Sn2C5Si (P3m1)

This crystal was built from Sn2Ge5Si (P3m1; itself made from Ge by substitution) by replacing Ge by C.

The geometry is from r2SCAN (VASP, 520 eV cutoff) under symmetry constraints. Values from the machine-learned potential PET-MAD-S 1.6 follow a separate relaxation.

Computing times, on virtual CPUs of a shared server
Method | k-points | One run
r2SCAN (VASP) | 14×14×4 | not given
r2SCAN (GPAW) | 14×14×4 | 3 min on 8 CPUs
rSCAN (VASP) | 14×14×4 | not given
PET-MAD-S 1.6 | n/a | under 1 s on 1 CPU
One run is the wall time to compute the 8-atom cell from scratch, at fixed geometry with those k-points, plus any analysis of its bands, orbitals and charges, which differs between methods.

A machine-learned potential finds that this structure, once disturbed, distorts and gains at least 279 meV per atom. The density of states is a broadened average over interpolated bands, and can be 20% or more from the value at the Fermi level itself. The formation energy's elemental references include diamond-cubic C.

The crystal is trigonal (P3m1). Its primitive cell in extended XYZ format, in Å:
8
Lattice="0 1.62 -2.806 0 1.62 2.806 10.889 0 0" pbc="T T T"
Si 5.626 1.62 0.935
C 0.482 1.62 -0.935
C 1.97 1.62 -0.935
C 6.159 1.62 -0.935
C 8.218 1.62 0.935
C 7.725 1.62 -0.935
Sn 2.998 1.62 0.935
Sn 10.378 1.62 0.935

At 0 K, PET-MAD-S 1.6 finds it unstable, with imaginary vibration in a supercell of 32 atoms (down to 317i cm⁻¹). In r2SCAN it is unstable against its elements.

Property | r2SCAN | PET-MAD-S 1.6
Formation energy (eV/atom) | 1.098 | 1.091
Volume per atom (Å³) | 12.37 | 12.25
Bulk modulus (GPa) | n/a | 155
Density of states at E_F (states/eV per atom) | 0.22 | n/a

It has no band gap in r2SCAN, and the states at the Fermi level are mainly C p and C s.